Relaxed structures: In2Ga2BAs5

In In2Ga2BAs5, one B atom in 5 was replaced by C, Si or Te. All runs used one cell of 50 atoms, in which the atoms and the lattice relaxed.

In2Ga2BAs5 (I-4m2), relaxed in r2SCAN:
{"group": "I-4m2", "cell": {"a": 3.965, "c": 29.139}, "sites": [["As", "2c", 0, 0.5, 0.25], ["As", "4f", 0, 0.5, 0.0375], ["As", "4f", 0, 0.5, 0.6523], ["B", "2a", 0, 0, 0], ["Ga", "4e", 0, 0, 0.2009], ["In", "4e", 0, 0, 0.4048]]}

In2Ga2BAs5 (I-4m2), relaxed in PBEsol:
{"group": "I-4m2", "cell": {"a": 3.951, "c": 29.078}, "sites": [["As", "2c", 0, 0.5, 0.25], ["As", "4f", 0, 0.5, 0.0367], ["As", "4f", 0, 0.5, 0.6518], ["B", "2a", 0, 0, 0], ["Ga", "4e", 0, 0, 0.2006], ["In", "4e", 0, 0, 0.4054]]}

C substituting for B in In2Ga2BAs5 (I-4m2), 1 in 5, relaxed in r2SCAN:
{"group": "I-4", "cell": {"a": 8.899, "c": 29.007}, "sites": [["As", "2d", 0, 0.5, 0.75], ["As", "4f", 0, 0.5, 0.1516], ["As", "4f", 0, 0.5, 0.5373], ["As", "8g", 0.0999, 0.7998, 0.2501], ["As", "8g", 0.1002, 0.8, 0.0364], ["As", "8g", 0.1003, 0.8005, 0.8477], ["As", "8g", 0.1007, 0.7995, 0.6519], ["As", "8g", 0.1008, 0.801, 0.4631], ["B", "8g", 0.0973, 0.2999, 0.5003], ["C", "2a", 0, 0, 0], ["Ga", "4e", 0, 0, 0.201], ["Ga", "8g", 0.0996, 0.2999, 0.7007], ["Ga", "8g", 0.1, 0.3004, 0.2994], ["In", "4e", 0, 0, 0.4051], ["In", "8g", 0.0987, 0.2989, 0.9053], ["In", "8g", 0.1004, 0.299, 0.0944]]}

C substituting for B in In2Ga2BAs5 (I-4m2), 1 in 5, relaxed in PBEsol:
{"group": "I-4", "cell": {"a": 8.869, "c": 28.863}, "sites": [["As", "2d", 0, 0.5, 0.75], ["As", "4f", 0, 0.5, 0.1509], ["As", "4f", 0, 0.5, 0.5361], ["As", "8g", 0.0997, 0.7996, 0.0349], ["As", "8g", 0.0999, 0.8005, 0.8483], ["As", "8g", 0.0999, 0.7996, 0.2502], ["As", "8g", 0.1009, 0.799, 0.6513], ["As", "8g", 0.1019, 0.802, 0.464], ["B", "8g", 0.0957, 0.2997, 0.5002], ["C", "2a", 0, 0, 0], ["Ga", "4e", 0, 0, 0.2008], ["Ga", "8g", 0.0997, 0.3001, 0.7003], ["Ga", "8g", 0.1001, 0.3006, 0.2998], ["In", "4e", 0, 0, 0.4056], ["In", "8g", 0.0993, 0.2978, 0.9063], ["In", "8g", 0.1002, 0.2985, 0.0936]]}

C substituting for B in In2Ga2BAs5 (I-4m2), 1 in 5, relaxed in HSE06:
{"group": "I-4", "cell": {"a": 8.89, "c": 29.047}, "sites": [["As", "2d", 0, 0.5, 0.75], ["As", "4f", 0, 0.5, 0.151], ["As", "4f", 0, 0.5, 0.5372], ["As", "8g", 0.0979, 0.803, 0.0366], ["As", "8g", 0.0998, 0.7998, 0.8478], ["As", "8g", 0.0999, 0.7996, 0.2501], ["As", "8g", 0.1009, 0.8007, 0.463], ["As", "8g", 0.1009, 0.8, 0.6514], ["B", "8g", 0.0984, 0.3001, 0.5006], ["C", "2a", 0, 0, 0], ["Ga", "4e", 0, 0, 0.201], ["Ga", "8g", 0.099, 0.2998, 0.7006], ["Ga", "8g", 0.0999, 0.3005, 0.2996], ["In", "4e", 0, 0, 0.4054], ["In", "8g", 0.0985, 0.2992, 0.9055], ["In", "8g", 0.1019, 0.2984, 0.0946]]}

Si substituting for B in In2Ga2BAs5 (I-4m2), 1 in 5, relaxed in r2SCAN:
{"group": "I-4", "cell": {"a": 8.961, "c": 29.032}, "sites": [["As", "2d", 0, 0.5, 0.75], ["As", "4f", 0, 0.5, 0.153], ["As", "4f", 0, 0.5, 0.5369], ["As", "8g", 0.0986, 0.8001, 0.6528], ["As", "8g", 0.0994, 0.8012, 0.8479], ["As", "8g", 0.0998, 0.8, 0.2502], ["As", "8g", 0.105, 0.8044, 0.4627], ["As", "8g", 0.1114, 0.7763, 0.04], ["B", "8g", 0.088, 0.2957, 0.4999], ["Ga", "4e", 0, 0, 0.2011], ["Ga", "8g", 0.1012, 0.3003, 0.7009], ["Ga", "8g", 0.1012, 0.3, 0.2989], ["In", "4e", 0, 0, 0.4045], ["In", "8g", 0.0997, 0.3039, 0.9042], ["In", "8g", 0.1032, 0.303, 0.0958], ["Si", "2a", 0, 0, 0]]}

Si substituting for B in In2Ga2BAs5 (I-4m2), 1 in 5, relaxed in PBEsol:
{"group": "I-4", "cell": {"a": 8.931, "c": 28.908}, "sites": [["As", "2d", 0, 0.5, 0.75], ["As", "4f", 0, 0.5, 0.1525], ["As", "4f", 0, 0.5, 0.5362], ["As", "8g", 0.0986, 0.7997, 0.6523], ["As", "8g", 0.0993, 0.8015, 0.8483], ["As", "8g", 0.0997, 0.7999, 0.2503], ["As", "8g", 0.1059, 0.8051, 0.4633], ["As", "8g", 0.1123, 0.7744, 0.0394], ["B", "8g", 0.0862, 0.2954, 0.4999], ["Ga", "4e", 0, 0, 0.2011], ["Ga", "8g", 0.1013, 0.3005, 0.7007], ["Ga", "8g", 0.1014, 0.3002, 0.2992], ["In", "4e", 0, 0, 0.4049], ["In", "8g", 0.0994, 0.3037, 0.9048], ["In", "8g", 0.1033, 0.3028, 0.0952], ["Si", "2a", 0, 0, 0]]}

Si substituting for B in In2Ga2BAs5 (I-4m2), 1 in 5, relaxed in HSE06:
{"group": "I-4", "cell": {"a": 8.961, "c": 29.031}, "sites": [["As", "2d", 0, 0.5, 0.75], ["As", "4f", 0, 0.5, 0.1527], ["As", "4f", 0, 0.5, 0.5365], ["As", "8g", 0.0983, 0.8002, 0.6524], ["As", "8g", 0.0991, 0.8013, 0.8485], ["As", "8g", 0.0998, 0.8001, 0.2502], ["As", "8g", 0.1059, 0.8049, 0.463], ["As", "8g", 0.1124, 0.7737, 0.0399], ["B", "8g", 0.0869, 0.2958, 0.4998], ["Ga", "4e", 0, 0, 0.2008], ["Ga", "8g", 0.1014, 0.2999, 0.2991], ["Ga", "8g", 0.1015, 0.3004, 0.7007], ["In", "4e", 0, 0, 0.405], ["In", "8g", 0.1003, 0.3042, 0.9047], ["In", "8g", 0.1031, 0.3035, 0.0954], ["Si", "2a", 0, 0, 0]]}

Te substituting for B in In2Ga2BAs5 (I-4m2), 1 in 5, relaxed in r2SCAN:
50
Lattice="-4.0421 -8.0823 -0.0104 8.0977 -4.0479 -0.0048 -2.0272 6.0832 14.401" pbc="T T T"
B 4.093 -7.789 0.04
B -0.047 -4.305 -0.006
As 4.07 -9.592 1.058
As 0.034 -6.194 1.076
As 3.99 -5.876 1.07
As 4.051 -1.997 1.061
As -0.004 -2.617 1.254
In 2.074 -10.06 2.671
In 5.997 -6.054 2.746
In -2.052 -6.006 2.683
In 2.018 -6.052 2.785
In 2.087 -2.011 2.772
As 6.117 -4.002 4.346
As 2.005 -8.092 4.395
As -2.022 -4.026 4.401
As 2.052 -4.024 4.42
As 1.981 0.052 4.355
Ga -4.053 -4.035 5.78
Ga 0.003 -4.003 5.784
Ga 4.09 -4.026 5.773
Ga 0 0.021 5.8
Ga 4.017 0.017 5.768
As 0.009 -6.044 7.168
As 4.058 -6.049 7.178
As 0.001 -2.003 7.208
As 4.042 -2.005 7.194
As -0.005 2.044 7.212
Ga -1.998 -6.055 8.58
Ga 2.029 -6.043 8.587
Ga -2.034 -2 8.604
Ga 2.021 -2.044 8.623
Ga 6.067 -1.971 8.614
As -1.99 -4.036 9.968
As -2.046 0.043 9.983
As 2.028 -0.007 9.97
As 6.062 0.055 10.032
As 2.018 -4.069 10.053
In -0.004 0.03 11.598
In 0.033 4.022 11.627
In -0.019 -4.012 11.7
In -4.031 0.035 11.685
In 4.013 0.036 11.665
As -3.435 -2.045 13.198
As 4.052 -1.981 13.334
As 0.174 -1.938 13.313
As -0.185 2.015 13.304
As 3.459 2.041 13.267
Te -1.954 5.735 14.258
B -1.722 -2.017 14.366
B 1.707 2.114 14.365

Te substituting for B in In2Ga2BAs5 (I-4m2), 1 in 5, relaxed in PBEsol:
50
Lattice="-4.026 -8.0593 -0.0044 8.067 -4.0371 -0.0012 -2.019 6.0553 14.3028" pbc="T T T"
B 4.086 -7.721 0.024
As 4.065 -9.57 0.98
As 3.971 -5.841 1.05
As 4.03 -1.996 1.041
As 0.026 -6.208 1.056
As -0.004 -2.631 1.209
In 2.093 -10.063 2.621
In -2.062 -6.008 2.647
In 5.992 -6.043 2.703
In 2.052 -2.006 2.733
In 2.004 -6.046 2.764
As 1.998 -8.099 4.343
As -2.018 -4.027 4.348
As 6.099 -4.003 4.305
As 1.968 0.044 4.318
As 2.046 -4.016 4.378
Ga -4.038 -4.036 5.73
Ga -0.002 -3.998 5.736
Ga 4.081 -4.024 5.727
Ga 4.001 0.005 5.715
Ga -0.003 0.011 5.766
As 0.007 -6.036 7.117
As 4.047 -6.045 7.128
As 4.026 -2.008 7.145
As 0 -2.008 7.169
As -0.006 2.032 7.17
Ga -1.989 -6.044 8.543
Ga 2.023 -6.033 8.528
Ga -2.029 -2.009 8.564
Ga 2.017 -2.043 8.579
Ga 6.038 -1.972 8.57
As -1.979 -4.035 9.939
As -2.052 0.035 9.933
As 2.042 -0.012 9.932
As 2.005 -4.068 9.993
As 6.032 0.055 9.976
In -0.005 0.024 11.52
In -4.037 0.029 11.627
In 4.018 0.075 11.633
In 0.015 4 11.566
In -0.003 -4.022 11.654
As -3.422 -2.043 13.13
As 0.182 -1.936 13.236
As -0.202 1.994 13.23
As 4.034 -1.973 13.262
As 3.476 2.048 13.261
B -1.696 -2.043 14.287
B -2.083 1.723 14.296
B 1.67 2.115 14.275
Te -1.893 5.811 14.262
